Ca2AuZn3 (Cm)

The starting structure is a calculated one from the Open Quantum Materials Database.

r2SCAN: meta-GGA DFT, gave the structure
PBEsol: plane-wave DFT, relaxed for itself

Computing times, on virtual CPUs of a shared AMD EPYC server
Method | k-points | One run
r2SCAN | 10×10×7 | 3.1 min on 1 CPU
PBEsol | 10×10×7 | 1.7 min on 1 CPU
r2SCAN+SOC | 10×10×7 | 2.3 min on 4 CPUs
HSE06 | 8×8×6 | 2.2 min on 6 CPUs
HSEsol+SOC | 8×8×6 | 6.8 min on 16 CPUs
One run is the wall time to compute the 6-atom cell from scratch, at fixed geometry with those k-points, plus any analysis of its bands, orbitals and charges, which differs between methods.

The plasma energy is the unscreened one, from the bands' slopes on the Fermi surface, which was sampled on a fine grid of its own, and not on the k-mesh. It is not the plasmon's energy, which is shifted by transitions between bands. Among metals that have been measured, Drude fits to optical data mostly come within 10% of such values for simple and noble metals. They are up to about 40% lower for transition metals and their compounds, and lower still for strongly correlated ones. The mean over directions is a root mean square. Spin-orbit coupling can matter with Au: in tests on metals with 5d elements, it lowered the plasma energy by 5% typically and 17% at most. The resistivity is only the part that phonons cause in a perfect, ordered crystal, by the Boltzmann equation with harmonic phonons and no thermal expansion. In tests, half of 74 compounds measured 1.1 to 2 times r2SCAN's value, or 1.2 to 2.1 times PBEsol's, in part from their defects. A quarter measured more, carbides often several times as much, and a few about a third less than was computed. Spin-orbit coupling is left out, and can matter with Au: in tests with Ta, W, Re, Ir and Pt, leaving it out put the resistivity 4 to 36% low. The mean over directions is the inverse of the mean conductivity, and is near a polycrystal's value.

The crystal is monoclinic (Cm). Its primitive cell in POSCAR format:
Ca2AuZn3
1.0
5.2166 -2.2732 -0.1071
5.2166 2.2732 -0.1071
-4.9449 0 5.3862
Ca Zn Au
2 3 1
Direct
0.0037 0.0037 0.0038
0.9025 0.9025 0.398
0.6191 0.6191 0.8023
0.294 0.294 0.6044
0.2829 0.2829 0.9658
0.615 0.615 0.4136

Property | r2SCAN | PBEsol
Formation energy (eV/atom) | −0.476 | −0.436
Volume per atom (Å³) | 20.89 | 20.36
Resistivity from phonons at 300 K (mean over directions), in μΩ cm | 28.5 | 27.1
Drude plasma energy (mean over directions), in eV | 4.42 | 4.39

It has no band gap in r2SCAN, and the states at the Fermi level are mainly Zn p and Ca d. It has none in HSE06 or HSEsol+SOC either.

At 0 K, r2SCAN finds no imaginary vibration in a supercell of 108 atoms.